Hf3ZrC3N (Amm2)

The starting structure is that of HfC (Fm-3m), with 1/4 of the Hf replaced by Zr and 1/4 of the C replaced by N in one ordered arrangement.

How was it computed?
Structure relaxed by r2SCAN in the program VASP. Also run on that structure: RPA@r2SCAN (VASP). Relaxed separately: PBEsol (Quantum ESPRESSO) and the machine-learned potential PET-MAD-S 1.6.

Computing times, on virtual CPUs of a shared Intel Xeon server
Method | k-points | One run
r2SCAN (VASP) | 12×8×8 | not given
r2SCAN (GPAW) | 12×8×8 | 8.6 min on 8 CPUs
PBEsol (Quantum ESPRESSO) | 12×8×8 | not given
LAK (VASP) | 12×8×8 | not given
HSE06 (VASP) | 10×6×6 | not given
MN12-SX (VASP) | 10×6×6 | not given
RPA@r2SCAN (VASP) | n/a | not given
PET-MAD-S 1.6 | n/a | under 1 s on 1 CPU
One run is the wall time to compute the 8-atom cell from scratch, at fixed geometry with those k-points, plus any analysis of its bands, orbitals and charges, which differs between methods. HSE06 (VASP) takes its exact exchange from every second k-point along each axis. MN12-SX (VASP) takes its exact exchange from every second k-point along each axis. The RPA's time for a cell covers about twenty starts of its program, on the primitive cell and several k-meshes, which count as one run.

The formation energy's elemental references include diamond-cubic C. The RPA's numerical error is about 5 meV per atom in a crystal with a clear gap and 15 in one without, or at times three times that, so it doesn't resolve smaller differences. The density of states is a broadened average over interpolated bands, and can be 20% or more from the value at the Fermi level itself.

What does the calculation predict?
Property | r2SCAN | PBEsol | RPA@r2SCAN | PET-MAD-S 1.6
Formation energy (eV/atom) | −1.417 | −1.283 | −1.290 | −1.371
Volume per atom (Å³) | 12.36 | 12.16 | n/a | 12.43
Bulk modulus (GPa) | n/a | n/a | n/a | 219
Density of states at E_F (states/eV per atom) | 0.16 | 0.18 | n/a | n/a

It has no band gap in r2SCAN. It has none in HSE06 or MN12-SX either.

What is known of its stability?
At 0 K, PET-MAD-S 1.6 finds no imaginary vibration in a supercell of 16 atoms.

Where are the atoms?
The crystal is orthorhombic (Amm2). Its primitive cell in POSCAR format:
Hf3ZrC3N
1.0
3.2702 0 0
0 3.2704 4.6242
0 -3.2704 4.6242
C N Zr Hf
3 1 1 3
Direct
0.5 0.7531 0.2474
0 0.7513 0.7513
0.5 0.2474 0.7531
0 0.2479 0.2479
0 0.5005 0.5005
0 0.9998 0.9998
0.5 0.5024 0.9976
0.5 0.9976 0.5024